Relaxed structures: Cs2PbO2

In Cs2PbO2, every Pb atom was replaced by Sr, Sn or Ba. Each began in the structure of Cs2PbO2, and the atoms and the lattice relaxed within its symmetry.

Cs2PbO2 (P-1), relaxed in r2SCAN (VASP):
{"group": "P-1", "cell": {"a": 7.873, "b": 8.144, "c": 10.964, "alpha": 76.94, "beta": 70.58, "gamma": 61.18}, "sites": [["Cs", "2i", 0.0006, 0.7534, 0.5042], ["Cs", "2i", 0.0147, 0.0503, 0.1751], ["Cs", "2i", 0.4645, 0.9311, 0.8592], ["Cs", "2i", 0.4931, 0.4406, 0.816], ["O", "2i", 0.1896, 0.3175, 0.9918], ["O", "2i", 0.2101, 0.7077, 0.0227], ["O", "2i", 0.291, 0.9149, 0.3598], ["O", "2i", 0.3359, 0.0136, 0.6204], ["Pb", "2i", 0.0391, 0.5572, 0.1216], ["Pb", "2i", 0.4948, 0.196, 0.5288]]}

Cs2PbO2 (P-1), relaxed in PBEsol (Quantum ESPRESSO):
{"group": "P-1", "cell": {"a": 7.797, "b": 8.032, "c": 10.824, "alpha": 84.1, "beta": 70.05, "gamma": 61.19}, "sites": [["Cs", "2i", 0.0651, 0.4414, 0.1827], ["Cs", "2i", 0.0653, 0.9482, 0.1739], ["Cs", "2i", 0.247, 0.7553, 0.4968], ["Cs", "2i", 0.3986, 0.0678, 0.8588], ["O", "2i", 0.0777, 0.7102, 0.9762], ["O", "2i", 0.2013, 0.0853, 0.3591], ["O", "2i", 0.3468, 0.9856, 0.6242], ["O", "2i", 0.4917, 0.3134, 0.0088], ["Pb", "2i", 0.3073, 0.1982, 0.4707], ["Pb", "2i", 0.4047, 0.5581, 0.8764]]}

Cs2SnO2 (P-1), relaxed in PBEsol (Quantum ESPRESSO):
{"group": "P-1", "cell": {"a": 7.648, "b": 7.991, "c": 10.732, "alpha": 76.63, "beta": 71.23, "gamma": 61.51}, "sites": [["Cs", "2i", 0.0061, 0.7427, 0.5111], ["Cs", "2i", 0.0182, 0.0426, 0.1796], ["Cs", "2i", 0.465, 0.925, 0.861], ["Cs", "2i", 0.4928, 0.4452, 0.8042], ["O", "2i", 0.1835, 0.3256, 0.9912], ["O", "2i", 0.2092, 0.7067, 0.0189], ["O", "2i", 0.2983, 0.9143, 0.3588], ["O", "2i", 0.3423, 0.0086, 0.6159], ["Sn", "2i", 0.0482, 0.5557, 0.1135], ["Sn", "2i", 0.4955, 0.1875, 0.5305]]}

Cs2BaO2 (P-1), relaxed in PBEsol (Quantum ESPRESSO):
{"group": "P-1", "cell": {"a": 7.648, "b": 8.241, "c": 10.42, "alpha": 96.08, "beta": 96.17, "gamma": 116.03}, "sites": [["Ba", "2i", 0.2492, 0.9989, 0.4994], ["Ba", "2i", 0.469, 0.1322, 0.1416], ["Cs", "2i", 0.0519, 0.9084, 0.8425], ["Cs", "2i", 0.0523, 0.3776, 0.8636], ["Cs", "2i", 0.2362, 0.4794, 0.4787], ["Cs", "2i", 0.4788, 0.6379, 0.1626], ["O", "2i", 0.111, 0.199, 0.6152], ["O", "2i", 0.2695, 0.2659, 0.0342], ["O", "2i", 0.287, 0.8105, 0.0142], ["O", "2i", 0.4349, 0.8314, 0.6023]]}

Cs2SnO2 (P-1), held on the lattice of Cs2PbO2, relaxed in r2SCAN (VASP):
{"group": "P-1", "cell": {"a": 7.873, "b": 8.145, "c": 10.963, "alpha": 76.94, "beta": 70.58, "gamma": 61.2}, "sites": [["Cs", "2i", 0.0092, 0.7418, 0.5088], ["Cs", "2i", 0.0159, 0.045, 0.1801], ["Cs", "2i", 0.4639, 0.9271, 0.8573], ["Cs", "2i", 0.4971, 0.438, 0.8065], ["O", "2i", 0.1784, 0.3301, 0.99], ["O", "2i", 0.2017, 0.7049, 0.0169], ["O", "2i", 0.3041, 0.9153, 0.3629], ["O", "2i", 0.343, 0.0169, 0.6123], ["Sn", "2i", 0.047, 0.5563, 0.1103], ["Sn", "2i", 0.4999, 0.1833, 0.5274]]}

Cs2SnO2 (P-1), held on the lattice of Cs2PbO2, relaxed in PBEsol (Quantum ESPRESSO):
{"group": "P-1", "cell": {"a": 7.796, "b": 8.032, "c": 10.825, "alpha": 84.12, "beta": 70.05, "gamma": 61.19}, "sites": [["Cs", "2i", 0.0611, 0.9536, 0.1785], ["Cs", "2i", 0.0624, 0.4399, 0.1929], ["Cs", "2i", 0.2502, 0.7447, 0.4917], ["Cs", "2i", 0.394, 0.0716, 0.8572], ["O", "2i", 0.089, 0.7078, 0.9819], ["O", "2i", 0.2153, 0.0861, 0.3615], ["O", "2i", 0.3553, 0.9854, 0.6163], ["O", "2i", 0.4903, 0.326, 0.0116], ["Sn", "2i", 0.3163, 0.1866, 0.4708], ["Sn", "2i", 0.3976, 0.5562, 0.8876]]}
